Relaxed structures: HfZr2TiN4

One point defect at a time was put into HfZr2TiN4: N vacancy (next to 1 Hf, 2 Ti and 3 Zr); Ti vacancy; Hf vacancy. The perfect cell has 32 atoms. Its lattice was held, and the atoms relaxed.

HfZr2TiN4 (C2/m), relaxed in r2SCAN+D3(BJ)-ATM:
{"group": "C2/m", "cell": {"a": 10.525, "b": 3.17, "c": 5.49, "beta": 99.92}, "sites": [["Hf", "2d", 0, 0.5, 0.5], ["N", "4i", 0.1175, 0.5, 0.8748], ["N", "4i", 0.1201, 0, 0.3713], ["Ti", "2a", 0, 0, 0], ["Zr", "4i", 0.2475, 0.5, 0.2433]]}

A neutral N vacancy (next to 1 Hf, 2 Ti and 3 Zr) in HfZr2TiN4 (C2/m), 32-atom cell, relaxed in r2SCAN:
31
Lattice="-5.2733 -4.7658 -0.0051 -4.3198 1.5886 -5.4244 6.2268 -1.5886 -5.4142" pbc="T T T"
N 0.542 -1.581 -10.168
Zr -1.006 -3.167 -9.503
N -2.479 -4.766 -8.832
N -2.462 -1.586 -8.838
Hf -3.84 -3.175 -8.121
Hf 1.431 -1.592 -8.141
N 0.037 -3.164 -7.434
N 0.052 -0.005 -7.415
Zr -1.436 -4.757 -6.76
Zr -6.732 -3.185 -6.784
Zr -1.433 -1.585 -6.732
N -2.975 -3.176 -6.085
N 2.328 -1.606 -6.092
N -2.953 0.002 -6.11
Ti -4.236 -1.491 -5.454
Ti 1.029 -0.085 -5.452
Ti 0.928 -3.172 -5.438
Ti -4.299 1.561 -5.427
N -0.412 -4.765 -4.744
N -0.4 -1.596 -4.742
Zr -1.956 -3.163 -4.099
Zr 3.344 -1.583 -4.076
Zr -1.958 -0.028 -4.073
N -3.422 -4.754 -3.428
N -3.439 -1.599 -3.425
Hf 0.473 -1.584 -2.72
Hf -4.782 -3.182 -2.645
N -0.913 -3.176 -2.012
N -0.904 -0.007 -1.989
Zr -2.383 -1.587 -1.334
N -3.925 -3.165 -0.67

A neutral N vacancy (next to 1 Hf, 2 Ti and 3 Zr) in HfZr2TiN4 (C2/m), 32-atom cell, relaxed in PBEsol:
31
Lattice="-5.2366 -4.7354 -0.0048 -4.2894 1.5785 -5.3832 6.1838 -1.5785 -5.3736" pbc="T T T"
N 0.54 -1.578 -10.1
Zr -1.006 -3.131 -9.425
N -2.448 -4.736 -8.778
N -2.441 -1.576 -8.78
Hf -3.814 -3.158 -8.057
Hf 1.419 -1.581 -8.08
N 0.032 -3.149 -7.375
N 0.046 -0.003 -7.342
Zr -1.432 -4.727 -6.712
Zr -6.694 -3.166 -6.749
Zr -1.427 -1.577 -6.688
N -2.926 0.007 -6.051
N -2.956 -3.155 -6.027
N 2.311 -1.595 -6.039
Ti 0.923 -3.153 -5.396
Ti -4.203 -1.475 -5.418
Ti 1.031 -0.094 -5.411
Ti -4.276 1.555 -5.386
N -0.403 -4.734 -4.717
N -0.398 -1.579 -4.714
Zr -1.931 -3.148 -4.062
Zr 3.331 -1.573 -4.041
Zr -1.949 -0.038 -4.033
N -3.394 -4.725 -3.408
N -3.41 -1.59 -3.409
Hf 0.471 -1.577 -2.697
Hf -4.747 -3.158 -2.627
N -0.913 -3.158 -1.981
N -0.903 -0.002 -1.976
Zr -2.374 -1.575 -1.327
N -3.894 -3.151 -0.66

A neutral Ti vacancy in HfZr2TiN4 (C2/m), 32-atom cell, relaxed in r2SCAN:
{"group": "P-1", "cell": {"a": 7.108, "b": 7.114, "c": 8.403, "alpha": 89.95, "beta": 65.0, "gamma": 72.46}, "sites": [["Hf", "2i", 0.2467, 0.1237, 0.6293], ["Hf", "2i", 0.2475, 0.628, 0.1207], ["N", "2i", 0.0607, 0.2932, 0.898], ["N", "2i", 0.0611, 0.7742, 0.4063], ["N", "2i", 0.1907, 0.3477, 0.225], ["N", "2i", 0.2021, 0.8434, 0.7062], ["N", "2i", 0.308, 0.405, 0.5277], ["N", "2i", 0.3275, 0.8956, 0.0276], ["N", "2i", 0.4376, 0.4752, 0.8483], ["N", "2i", 0.4395, 0.974, 0.3453], ["Ti", "1g", 0, 0.5, 0.5], ["Ti", "2i", 0.492, 0.7593, 0.7566], ["Zr", "2i", 0.1241, 0.5824, 0.8134], ["Zr", "2i", 0.127, 0.0627, 0.306], ["Zr", "2i", 0.3592, 0.181, 0.9403], ["Zr", "2i", 0.3821, 0.6795, 0.4291]]}

A neutral Ti vacancy in HfZr2TiN4 (C2/m), 32-atom cell, relaxed in PBEsol:
{"group": "P-1", "cell": {"a": 7.06, "b": 7.062, "c": 8.343, "alpha": 89.91, "beta": 65.01, "gamma": 72.48}, "sites": [["Hf", "2i", 0.2471, 0.1239, 0.6289], ["Hf", "2i", 0.2475, 0.628, 0.1213], ["N", "2i", 0.0606, 0.2919, 0.8995], ["N", "2i", 0.0612, 0.7736, 0.4071], ["N", "2i", 0.1907, 0.3469, 0.2252], ["N", "2i", 0.2015, 0.8436, 0.7086], ["N", "2i", 0.3078, 0.4051, 0.5269], ["N", "2i", 0.3264, 0.8967, 0.0265], ["N", "2i", 0.4377, 0.476, 0.8476], ["N", "2i", 0.4392, 0.9749, 0.3443], ["Ti", "1g", 0, 0.5, 0.5], ["Ti", "2i", 0.4923, 0.7581, 0.7557], ["Zr", "2i", 0.1246, 0.5804, 0.8129], ["Zr", "2i", 0.126, 0.0623, 0.3066], ["Zr", "2i", 0.3608, 0.1825, 0.9398], ["Zr", "2i", 0.3819, 0.6806, 0.4299]]}

A neutral Hf vacancy in HfZr2TiN4 (C2/m), 32-atom cell, relaxed in r2SCAN:
{"group": "P-1", "cell": {"a": 7.108, "b": 7.114, "c": 8.403, "alpha": 89.95, "beta": 65.0, "gamma": 72.46}, "sites": [["Hf", "1b", 0, 0, 0.5], ["Hf", "2i", 0.4878, 0.2606, 0.7579], ["N", "2i", 0.0575, 0.7891, 0.8951], ["N", "2i", 0.062, 0.2759, 0.4027], ["N", "2i", 0.191, 0.8481, 0.2222], ["N", "2i", 0.2, 0.348, 0.7049], ["N", "2i", 0.3098, 0.9036, 0.5305], ["N", "2i", 0.3256, 0.3948, 0.0318], ["N", "2i", 0.4375, 0.9748, 0.8521], ["N", "2i", 0.439, 0.4729, 0.348], ["Ti", "2i", 0.2364, 0.625, 0.6391], ["Ti", "2i", 0.2372, 0.1316, 0.1174], ["Zr", "2i", 0.1203, 0.0821, 0.8181], ["Zr", "2i", 0.1225, 0.5521, 0.3021], ["Zr", "2i", 0.3546, 0.6911, 0.9392], ["Zr", "2i", 0.3873, 0.1876, 0.4239]]}

A neutral Hf vacancy in HfZr2TiN4 (C2/m), 32-atom cell, relaxed in PBEsol:
{"group": "P-1", "cell": {"a": 7.06, "b": 7.062, "c": 8.343, "alpha": 89.91, "beta": 65.01, "gamma": 72.48}, "sites": [["Hf", "1b", 0, 0, 0.5], ["Hf", "2i", 0.489, 0.2588, 0.7571], ["N", "2i", 0.0569, 0.7879, 0.8956], ["N", "2i", 0.0613, 0.2763, 0.4017], ["N", "2i", 0.1911, 0.8485, 0.2204], ["N", "2i", 0.1978, 0.3496, 0.7068], ["N", "2i", 0.3098, 0.9025, 0.5312], ["N", "2i", 0.3238, 0.3951, 0.0325], ["N", "2i", 0.4374, 0.974, 0.8536], ["N", "2i", 0.4396, 0.4725, 0.3491], ["Ti", "2i", 0.2385, 0.1315, 0.1185], ["Ti", "2i", 0.2391, 0.6239, 0.6363], ["Zr", "2i", 0.1215, 0.08, 0.817], ["Zr", "2i", 0.1231, 0.5538, 0.3042], ["Zr", "2i", 0.3562, 0.6899, 0.9383], ["Zr", "2i", 0.3856, 0.1868, 0.4253]]}

A neutral Hf vacancy in HfZr2TiN4 (C2/m), 32-atom cell, relaxed in r2SCAN+D3(BJ)-ATM:
{"group": "P-1", "cell": {"a": 7.093, "b": 7.099, "c": 8.385, "alpha": 89.93, "beta": 65.0, "gamma": 72.45}, "sites": [["Hf", "1b", 0, 0, 0.5], ["Hf", "2i", 0.4879, 0.2604, 0.7579], ["N", "2i", 0.0574, 0.7887, 0.8951], ["N", "2i", 0.0619, 0.2759, 0.4026], ["N", "2i", 0.1911, 0.8483, 0.2221], ["N", "2i", 0.1997, 0.3483, 0.7053], ["N", "2i", 0.3098, 0.9035, 0.5305], ["N", "2i", 0.3252, 0.3949, 0.0319], ["N", "2i", 0.4378, 0.9746, 0.8523], ["N", "2i", 0.4389, 0.473, 0.3483], ["Ti", "2i", 0.2367, 0.6248, 0.6388], ["Ti", "2i", 0.2373, 0.1317, 0.1176], ["Zr", "2i", 0.1204, 0.082, 0.8181], ["Zr", "2i", 0.1225, 0.5524, 0.3023], ["Zr", "2i", 0.3546, 0.6909, 0.9391], ["Zr", "2i", 0.3872, 0.1874, 0.424]]}
